Computed properties of TaW4Ru (P-3m1)

This crystal was modelled from TaW4Mo (P-3m1) by replacing Mo by Ru.

Method
We optimised the atoms and lattice with plane-wave r2SCAN in our DFT code, keeping the symmetry. For comparison we relaxed it with the hybrid HSE06 (our DFT code).

Computing times, on virtual CPUs of a shared AMD EPYC server
Method | k-points | One run
r2SCAN (our DFT code) | 10×10×7 | 31 s on 1 CPU
LAK (VASP) | 10×10×7 | not given
rMS-RPBEl (VASP) | 10×10×7 | not given
HISS (our DFT code) | 8×8×6 | 49 s on 4 CPUs
HSE06 (our DFT code) | 8×8×6 | 45 s on 4 CPUs
PBEsol+DMFT (w2dynamics) | 12×12×8 | not given
One run is the wall time to compute the 6-atom cell from scratch, at fixed geometry with those k-points, plus any analysis of its bands, orbitals and charges, which differs between methods. DMFT's k-points and times are for primitive cells, which can have fewer atoms, and one run covers its bands and all the iterations of its loop.

The plasma energy is the unscreened one, from the bands' slopes on the Fermi surface, which was sampled on a fine grid of its own, and not on the k-mesh. It is not the plasmon's energy, which is shifted by transitions between bands. Among metals that have been measured, Drude fits to optical data mostly come within 10% of such values for simple and noble metals. They are up to about 40% lower for transition metals and their compounds, and lower still for strongly correlated ones. The mean over directions is a root mean square. Spin-orbit coupling can matter with Ta and W: in tests on metals with 5d elements, it lowered the plasma energy by 5% typically and 17% at most. The resistivity is only the part that phonons cause in a perfect, ordered crystal, by the Boltzmann equation with harmonic phonons and no thermal expansion. In tests, half of 74 compounds measured 1.1 to 2 times r2SCAN's value, or 1.2 to 2.1 times PBEsol's, in part from their defects. A quarter measured more, carbides often several times as much, and a few about a third less than was computed. Spin-orbit coupling is left out, and can matter with Ta or W: in tests with Ta, W, Re, Ir and Pt, leaving it out put the resistivity 4 to 36% low. The mean over directions is the inverse of the mean conductivity, and is near a polycrystal's value. HSE06 tends to make a metal's bands too wide and its moments too large, so a GGA is often nearer to measurement.

Properties
Formation energy (eV/atom): r2SCAN gives 0.003, HSE06 gives −0.014
Volume per atom (Å³): r2SCAN gives 15.84, HSE06 gives 15.74
Resistivity from phonons at 300 K (mean over directions), in μΩ cm: r2SCAN gives 40.13
Drude plasma energy (mean over directions), in eV: r2SCAN gives 4.55

It has no band gap in r2SCAN, and the states at the Fermi level are mainly W d and Ru d. It has none in HISS or HSE06 either. Dynamical mean-field theory (PBEsol+DMFT in w2dynamics; U = 4.7 eV and J = 0.62 eV on Ru d) describes the paramagnet at 600 K. Such results depend on U and J. The paramagnet is a Fermi liquid. It has a mass enhancement of 1.1 and no large unscreened d moment.

Stability
At 0 K, r2SCAN finds no imaginary vibration in a supercell of 108 atoms.

Structure
The crystal is trigonal (P-3m1). Its primitive cell in fractional coordinates:
a, b, c = 4.495, 4.495, 5.43 Å; α, β, γ = 90°, 90°, 120°
Ru 0 0 0.5
Ta 0 0 0
W 0.3333 0.6667 0.1726
W 0.6667 0.3333 0.8274
W 0.3333 0.6667 0.6697
W 0.6667 0.3333 0.3303